Relaxed structures from a DFT study of Hf on Be's site in BeO (P63mc)

They can include metastable forms, forms that only their symmetry keeps from distorting, and reference structures, such as a clean host or a free molecule. Many lattices were held, and may come from another functional.

A supercell with the defect (35 Be, 1 Hf and 36 O atoms, charge +2), relaxed in r2SCAN:
72
Lattice="8.0785 0 0 4.0393 6.9962 0 0 0 8.7474" pbc="T T T"
Be 2.804 1.557 0.019
Be 5.278 1.557 0.019
Be 4.041 3.885 0.007
Be 6.676 3.979 0.019
Be 9.484 3.979 0.019
Be 5.439 6.121 0.019
Be 10.721 6.121 0.019
Be 8.08 6.217 0
O 4.041 3.885 1.641
O 8.08 6.217 1.645
O 2.683 1.548 1.654
O 5.399 1.548 1.654
O 6.744 3.878 1.654
O 9.417 3.878 1.654
O 5.386 6.23 1.654
O 10.775 6.23 1.654
O 8.08 1.553 1.862
Be 4.038 0.765 2.2
Be 2.699 3.115 2.2
Be 5.376 3.115 2.2
Be 4.038 5.434 2.2
Be 6.742 5.45 2.2
Be 9.412 5.45 2.2
Be 1.411 0.741 2.299
Be 6.665 0.741 2.299
Be 8.077 3.187 2.299
O 4.038 0.777 3.828
O 2.695 3.113 3.831
O 5.38 3.113 3.831
O 4.038 5.439 3.831
O 6.732 5.444 3.828
O 9.422 5.444 3.828
O 1.351 0.775 3.903
O 6.724 0.775 3.903
O 8.077 3.119 3.903
Be 2.721 1.569 4.371
Be 5.361 1.569 4.371
Be 8.08 1.553 4.378
Be 4.041 3.885 4.37
Be 6.707 3.901 4.371
Be 9.453 3.901 4.371
Be 5.387 6.187 4.371
Be 8.08 6.218 4.37
Be 10.773 6.187 4.371
O 2.716 1.565 6.005
O 5.367 1.565 6.006
O 4.041 3.885 6.033
O 6.713 3.898 6.006
O 9.447 3.898 6.006
O 5.388 6.193 6.005
O 8.08 6.217 6.026
O 10.773 6.193 6.006
O 8.08 1.553 6.183
Be 1.435 0.726 6.44
Be 6.64 0.726 6.44
Be 8.077 3.215 6.44
Be 4.038 0.776 6.542
Be 2.7 3.116 6.542
Be 5.376 3.116 6.542
Be 4.038 5.433 6.542
Be 6.733 5.444 6.542
Be 9.422 5.444 6.542
O 1.576 0.645 8.127
O 6.5 0.646 8.127
O 8.077 3.377 8.127
O 4.038 0.777 8.208
O 2.673 3.1 8.221
O 5.402 3.101 8.221
O 6.732 5.444 8.208
O 9.421 5.444 8.208
O 4.038 5.464 8.221
Hf 8.08 1.553 8.668

A supercell with the defect (95 Be, 1 Hf and 96 O atoms, charge +2), relaxed in r2SCAN:
192
Lattice="10.7714 0 0 5.3857 9.3283 0 0 0 13.1211" pbc="T T T"
Be 2.841 1.556 0.021
Be 5.385 1.558 0.009
Be 7.929 1.555 0.021
Be 4.056 3.896 0.007
Be 6.715 3.896 0.007
Be 9.35 4.015 0.021
Be 12.192 4.014 0.021
Be 5.386 6.2 0.007
Be 8.076 6.217 0.009
Be 10.771 6.242 0.003
Be 13.467 6.217 0.009
Be 6.806 8.422 0.021
Be 14.737 8.421 0.021
Be 9.445 8.539 0.003
Be 12.096 8.539 0.003
O 2.691 1.551 1.653
O 5.385 1.556 1.659
O 8.08 1.551 1.653
O 4.036 3.885 1.651
O 6.735 3.885 1.651
O 9.429 3.887 1.653
O 12.113 3.887 1.653
O 5.386 6.222 1.651
O 8.077 6.218 1.659
O 10.771 6.219 1.653
O 13.465 6.218 1.659
O 6.734 8.555 1.653
O 9.425 8.551 1.653
O 12.117 8.551 1.653
O 14.808 8.554 1.653
O 10.771 1.554 1.813
Be 4.058 0.769 2.209
Be 6.714 0.768 2.209
Be 2.704 3.116 2.21
Be 5.386 3.111 2.2
Be 8.068 3.116 2.21
Be 4.04 5.441 2.2
Be 6.732 5.441 2.2
Be 9.424 5.462 2.209
Be 12.119 5.462 2.209
Be 5.386 7.762 2.21
Be 8.096 7.762 2.209
Be 10.772 7.774 2.198
Be 13.447 7.762 2.209
Be 1.417 0.737 2.284
Be 9.355 0.737 2.285
Be 10.772 3.19 2.284
O 4.04 0.778 3.844
O 6.732 0.778 3.844
O 2.691 3.108 3.846
O 5.386 3.111 3.84
O 8.081 3.108 3.845
O 4.04 5.441 3.84
O 6.732 5.441 3.839
O 9.425 5.442 3.844
O 12.119 5.442 3.844
O 5.386 7.776 3.845
O 8.079 7.773 3.844
O 10.772 7.774 3.839
O 13.465 7.773 3.844
O 1.359 0.771 3.878
O 9.413 0.771 3.878
O 10.772 3.124 3.878
Be 2.707 1.559 4.402
Be 5.385 1.558 4.383
Be 8.064 1.559 4.402
Be 10.771 1.555 4.404
Be 4.044 3.889 4.381
Be 6.727 3.889 4.381
Be 9.414 3.897 4.402
Be 12.128 3.897 4.402
Be 5.386 6.213 4.381
Be 8.075 6.217 4.383
Be 10.771 6.222 4.384
Be 13.467 6.217 4.383
Be 6.736 8.536 4.402
Be 9.428 8.549 4.384
Be 12.114 8.549 4.384
Be 14.807 8.536 4.402
O 2.694 1.555 6.04
O 5.385 1.556 6.025
O 8.077 1.555 6.04
O 10.771 1.554 6.047
O 4.04 3.887 6.025
O 6.731 3.887 6.025
O 9.424 3.888 6.04
O 12.118 3.888 6.04
O 5.386 6.217 6.025
O 8.077 6.218 6.026
O 10.771 6.22 6.026
O 13.465 6.218 6.025
O 6.732 8.549 6.04
O 14.81 8.549 6.04
O 9.426 8.55 6.026
O 12.116 8.55 6.026
Be 1.353 0.774 6.56
Be 4.046 0.774 6.558
Be 6.725 0.774 6.558
Be 9.419 0.774 6.56
Be 2.701 3.114 6.56
Be 5.386 3.111 6.558
Be 8.071 3.114 6.56
Be 10.772 3.117 6.56
Be 4.041 5.441 6.558
Be 6.731 5.441 6.558
Be 9.425 5.449 6.558
Be 12.118 5.449 6.558
Be 5.386 7.764 6.56
Be 8.085 7.77 6.558
Be 10.772 7.774 6.559
Be 13.458 7.77 6.558
O 1.34 0.781 8.239
O 4.043 0.775 8.207
O 6.729 0.775 8.207
O 9.432 0.781 8.239
O 2.7 3.114 8.207
O 5.386 3.111 8.212
O 8.072 3.114 8.207
O 10.772 3.102 8.239
O 4.041 5.441 8.212
O 6.731 5.441 8.212
O 9.426 5.446 8.207
O 12.117 5.446 8.207
O 5.386 7.766 8.207
O 8.082 7.772 8.207
O 10.772 7.774 8.212
O 13.461 7.772 8.207
Be 2.716 1.565 8.718
Be 5.385 1.557 8.732
Be 8.055 1.565 8.718
Be 10.771 1.554 8.668
Be 4.046 3.891 8.738
Be 6.725 3.891 8.738
Be 9.404 3.901 8.718
Be 12.138 3.901 8.718
Be 5.386 6.21 8.738
Be 8.076 6.217 8.732
Be 10.771 6.222 8.736
Be 13.466 6.217 8.732
Be 6.735 8.526 8.718
Be 9.428 8.549 8.736
Be 12.114 8.549 8.736
Be 14.808 8.525 8.718
O 2.717 1.563 10.373
O 5.385 1.559 10.389
O 8.053 1.562 10.373
O 4.041 3.888 10.403
O 6.73 3.888 10.403
O 9.406 3.904 10.374
O 12.137 3.904 10.373
O 5.386 6.216 10.403
O 8.075 6.216 10.389
O 10.771 6.219 10.399
O 13.468 6.216 10.389
O 6.737 8.525 10.374
O 14.805 8.525 10.373
O 9.425 8.551 10.398
O 12.117 8.55 10.398
O 10.771 1.554 10.608
Be 1.453 0.716 10.815
Be 9.318 0.716 10.814
Be 10.772 3.232 10.815
Be 4.067 0.773 10.916
Be 6.704 0.773 10.916
Be 2.707 3.118 10.909
Be 5.386 3.111 10.926
Be 8.065 3.117 10.909
Be 4.041 5.441 10.926
Be 6.731 5.441 10.926
Be 9.415 5.468 10.916
Be 12.128 5.468 10.916
Be 5.386 7.758 10.909
Be 8.096 7.752 10.916
Be 10.772 7.774 10.925
Be 13.447 7.751 10.916
O 1.603 0.631 12.512
O 9.167 0.629 12.511
O 10.773 3.404 12.512
O 4.09 0.773 12.582
O 6.681 0.773 12.582
O 2.671 3.097 12.59
O 5.386 3.112 12.59
O 8.102 3.096 12.59
O 4.041 5.441 12.59
O 6.731 5.441 12.59
O 9.404 5.487 12.582
O 12.139 5.487 12.582
O 8.108 7.732 12.582
O 13.435 7.732 12.582
O 5.386 7.801 12.59
O 10.771 7.773 12.584
Hf 10.769 1.553 12.983

A supercell with the defect (35 Be, 1 Hf and 36 O atoms, charge +2), relaxed in HSE06 with r2SCAN's correction to the forces for the k-mesh:
72
Lattice="8.0527 0 0 4.0263 6.9738 0 0 0 8.7199" pbc="T T T"
Be 2.795 1.551 0.019
Be 5.261 1.551 0.019
Be 4.028 3.873 0.005
Be 6.655 3.966 0.019
Be 9.453 3.966 0.019
Be 5.422 6.102 0.019
Be 10.686 6.102 0.019
O 2.674 1.544 1.648
O 5.382 1.544 1.648
O 4.028 3.873 1.635
O 6.722 3.865 1.648
O 9.387 3.865 1.648
O 5.368 6.21 1.648
O 8.054 6.198 1.638
O 10.74 6.21 1.648
O 8.054 1.549 1.86
Be 4.025 0.763 2.192
Be 2.691 3.105 2.192
Be 5.359 3.105 2.192
Be 4.025 5.416 2.192
Be 6.72 5.432 2.192
Be 9.382 5.432 2.192
Be 1.405 0.739 2.294
Be 6.645 0.739 2.294
Be 8.051 3.175 2.294
O 4.025 0.774 3.815
O 2.686 3.103 3.818
O 5.363 3.103 3.818
O 4.025 5.421 3.818
O 6.711 5.426 3.815
O 9.392 5.426 3.815
O 1.347 0.773 3.893
O 6.702 0.773 3.894
O 8.051 3.109 3.894
Be 8.054 1.548 4.371
Be 2.712 1.563 4.358
Be 5.344 1.563 4.358
Be 4.028 3.873 4.356
Be 6.686 3.888 4.358
Be 9.422 3.888 4.358
Be 5.37 6.168 4.358
Be 8.054 6.198 4.356
Be 10.738 6.168 4.358
O 2.708 1.561 5.986
O 5.349 1.561 5.987
O 4.028 3.873 6.014
O 6.691 3.885 5.987
O 9.418 3.885 5.987
O 5.37 6.173 5.986
O 8.055 6.197 6.005
O 10.739 6.173 5.987
O 8.055 1.548 6.166
Be 1.431 0.724 6.422
Be 6.619 0.724 6.422
Be 8.051 3.205 6.422
Be 4.025 0.773 6.521
Be 2.692 3.106 6.522
Be 5.358 3.106 6.522
Be 4.025 5.415 6.522
Be 6.711 5.426 6.521
Be 9.391 5.426 6.521
O 1.572 0.643 8.1
O 6.478 0.643 8.101
O 8.051 3.368 8.101
O 4.025 0.773 8.18
O 2.664 3.091 8.195
O 5.385 3.091 8.195
O 4.025 5.447 8.195
O 6.712 5.427 8.18
O 9.39 5.427 8.18
Hf 8.055 1.548 8.641
Be 8.054 6.198 8.718

A supercell with the defect (35 Be, 1 Hf and 36 O atoms, charge +2), relaxed in PBEsol with r2SCAN's correction to the forces for the k-mesh:
72
Lattice="8.0834 0 0 4.0417 7.0004 0 0 0 8.7516" pbc="T T T"
Be 2.804 1.56 0.019
Be 5.284 1.56 0.019
Be 4.043 3.888 0.005
Be 6.68 3.977 0.019
Be 9.49 3.978 0.019
Be 5.44 6.125 0.019
Be 10.73 6.126 0.019
O 4.043 3.888 1.641
O 8.085 6.221 1.643
O 2.684 1.55 1.654
O 5.403 1.55 1.654
O 6.747 3.879 1.654
O 9.423 3.879 1.654
O 5.388 6.234 1.654
O 10.782 6.234 1.654
O 8.085 1.554 1.871
Be 4.04 0.766 2.199
Be 2.701 3.117 2.2
Be 5.379 3.117 2.2
Be 4.04 5.437 2.2
Be 6.746 5.453 2.199
Be 9.418 5.453 2.199
Be 1.411 0.742 2.302
Be 6.669 0.742 2.302
Be 8.082 3.188 2.302
O 4.04 0.777 3.828
O 2.696 3.115 3.832
O 5.383 3.115 3.832
O 4.04 5.442 3.832
O 6.736 5.448 3.828
O 9.427 5.448 3.829
O 1.353 0.775 3.909
O 6.727 0.775 3.909
O 8.082 3.121 3.909
Be 2.723 1.569 4.374
Be 5.364 1.569 4.374
Be 8.085 1.554 4.393
Be 4.043 3.888 4.373
Be 6.711 3.903 4.374
Be 9.458 3.903 4.374
Be 5.391 6.191 4.374
Be 8.085 6.221 4.372
Be 10.779 6.191 4.374
O 2.719 1.568 6.009
O 5.369 1.568 6.009
O 4.043 3.888 6.035
O 6.715 3.9 6.009
O 9.455 3.9 6.009
O 5.39 6.195 6.009
O 8.085 6.221 6.027
O 10.78 6.195 6.009
O 8.086 1.554 6.182
Be 1.434 0.728 6.443
Be 6.647 0.729 6.444
Be 8.082 3.214 6.444
Be 4.04 0.777 6.546
Be 2.702 3.118 6.546
Be 5.379 3.118 6.546
Be 4.04 5.436 6.546
Be 6.737 5.447 6.545
Be 9.427 5.447 6.545
O 1.578 0.645 8.126
O 6.504 0.647 8.128
O 8.081 3.378 8.128
O 4.041 0.775 8.209
O 2.675 3.103 8.223
O 5.404 3.104 8.223
O 6.739 5.448 8.209
O 9.425 5.449 8.209
O 4.04 5.467 8.223
Hf 8.087 1.553 8.679
Be 8.085 6.221 8.75
